Relaxed structures: Ir5Au

Biaxial strain was applied to Ir5Au in the (100) plane. Positive strain is tensile. The atoms and the rest of the lattice relaxed, so that the only stress is the imposed one.

Ir5Au (Cmmm), -1% biaxial strain in the (100) plane, relaxed in r2SCAN (VASP):
{"group": "Cmmm", "cell": {"a": 3.923, "b": 11.664, "c": 3.841}, "sites": [["Au", "2c", 0, 0.5, 0.5], ["Ir", "2a", 0, 0, 0], ["Ir", "4i", 0, 0.3294, 0], ["Ir", "4j", 0, 0.1735, 0.5]]}

Ir5Au (Cmmm), -1% biaxial strain in the (100) plane, relaxed in PBEsol (VASP):
{"group": "Cmmm", "cell": {"a": 3.9, "b": 11.592, "c": 3.821}, "sites": [["Au", "2c", 0, 0.5, 0.5], ["Ir", "2a", 0, 0, 0], ["Ir", "4i", 0, 0.3296, 0], ["Ir", "4j", 0, 0.173, 0.5]]}

Ir5Au (Cmmm), +1% biaxial strain in the (100) plane, relaxed in r2SCAN (VASP):
{"group": "Cmmm", "cell": {"a": 3.851, "b": 11.9, "c": 3.919}, "sites": [["Au", "2c", 0, 0.5, 0.5], ["Ir", "2a", 0, 0, 0], ["Ir", "4i", 0, 0.3284, 0], ["Ir", "4j", 0, 0.1738, 0.5]]}

Ir5Au (Cmmm), +1% biaxial strain in the (100) plane, relaxed in PBEsol (VASP):
{"group": "Cmmm", "cell": {"a": 3.828, "b": 11.826, "c": 3.898}, "sites": [["Au", "2c", 0, 0.5, 0.5], ["Ir", "2a", 0, 0, 0], ["Ir", "4i", 0, 0.3287, 0], ["Ir", "4j", 0, 0.1733, 0.5]]}

Ir5Au (Cmmm), +2% biaxial strain in the (100) plane, relaxed in r2SCAN (VASP):
{"group": "Cmmm", "cell": {"a": 3.816, "b": 12.017, "c": 3.958}, "sites": [["Au", "2c", 0, 0.5, 0.5], ["Ir", "2a", 0, 0, 0], ["Ir", "4i", 0, 0.328, 0], ["Ir", "4j", 0, 0.174, 0.5]]}

Ir5Au (Cmmm), +2% biaxial strain in the (100) plane, relaxed in PBEsol (VASP):
{"group": "Cmmm", "cell": {"a": 3.793, "b": 11.943, "c": 3.937}, "sites": [["Au", "2c", 0, 0.5, 0.5], ["Ir", "2a", 0, 0, 0], ["Ir", "4i", 0, 0.3283, 0], ["Ir", "4j", 0, 0.1735, 0.5]]}

Ir5Au (Cmmm), +2% biaxial strain in the (100) plane, other dimensions held, relaxed in r2SCAN (VASP):
{"group": "Cmmm", "cell": {"a": 3.887, "b": 12.017, "c": 3.958}, "sites": [["Au", "2c", 0, 0.5, 0.5], ["Ir", "2a", 0, 0, 0], ["Ir", "4i", 0, 0.3278, 0], ["Ir", "4j", 0, 0.1745, 0.5]]}

Ir5Au (Cmmm), +2% biaxial strain in the (100) plane, other dimensions held, relaxed in PBEsol (VASP):
{"group": "Cmmm", "cell": {"a": 3.864, "b": 11.943, "c": 3.937}, "sites": [["Au", "2c", 0, 0.5, 0.5], ["Ir", "2a", 0, 0, 0], ["Ir", "4i", 0, 0.3282, 0], ["Ir", "4j", 0, 0.1739, 0.5]]}
